Relaxed structures: Ba4N4ClF

In Ba4N4ClF, every Ba atom was replaced by Ca or Sr. Each began in the structure of Ba4N4ClF, and the atoms and the lattice relaxed within its symmetry.

Ba4N4ClF (C2), relaxed in PBEsol (VASP):
{"group": "C2", "cell": {"a": 14.79, "b": 4.2, "c": 7.041, "beta": 103.17}, "sites": [["Ba", "4c", 0.1378, 0.8204, 0.901], ["Ba", "4c", 0.1406, 0.2083, 0.3868], ["Cl", "2b", 0, 0.7089, 0.5], ["F", "2a", 0, 0.1825, 0], ["N", "4c", 0.2218, 0.3738, 0.7732], ["N", "4c", 0.2274, 0.6518, 0.274]]}

Ca4N4ClF (C2), relaxed in PBEsol (VASP):
{"group": "C2", "cell": {"a": 13.136, "b": 3.889, "c": 6.28, "beta": 104.25}, "sites": [["Ca", "4c", 0.1455, 0.8449, 0.4001], ["Ca", "4c", 0.146, 0.2001, 0.8877], ["Cl", "2a", 0, 0.7518, 0], ["F", "2b", 0, 0.0882, 0.5], ["N", "4c", 0.2177, 0.39, 0.2718], ["N", "4c", 0.2212, 0.645, 0.7734]]}

Sr4N4ClF (C2), relaxed in PBEsol (VASP):
{"group": "C2", "cell": {"a": 13.949, "b": 4.088, "c": 6.649, "beta": 103.79}, "sites": [["Cl", "2a", 0, 0.7296, 0], ["F", "2b", 0, 0.1086, 0.5], ["N", "4c", 0.2205, 0.3863, 0.2708], ["N", "4c", 0.2238, 0.6505, 0.7737], ["Sr", "4c", 0.1433, 0.204, 0.8849], ["Sr", "4c", 0.1435, 0.8401, 0.3964]]}

Sr4N4ClF (C2), held on the lattice of Ba4N4ClF, relaxed in r2SCAN (VASP):
{"group": "C2", "cell": {"a": 14.928, "b": 4.268, "c": 7.126, "beta": 103.08}, "sites": [["Cl", "2b", 0, 0.7936, 0.5], ["F", "2a", 0, 0.014, 0], ["N", "4c", 0.2236, 0.3874, 0.7753], ["N", "4c", 0.2266, 0.6579, 0.2757], ["Sr", "4c", 0.1479, 0.8322, 0.9033], ["Sr", "4c", 0.1523, 0.2187, 0.3973]]}

Sr4N4ClF (C2), held on the lattice of Ba4N4ClF, relaxed in PBEsol (VASP):
{"group": "C2", "cell": {"a": 14.79, "b": 4.2, "c": 7.042, "beta": 103.18}, "sites": [["Cl", "2b", 0, 0.7911, 0.5], ["F", "2a", 0, 0.0179, 0], ["N", "4c", 0.2238, 0.3905, 0.7749], ["N", "4c", 0.227, 0.6555, 0.2751], ["Sr", "4c", 0.1476, 0.8372, 0.8989], ["Sr", "4c", 0.1522, 0.2123, 0.3925]]}
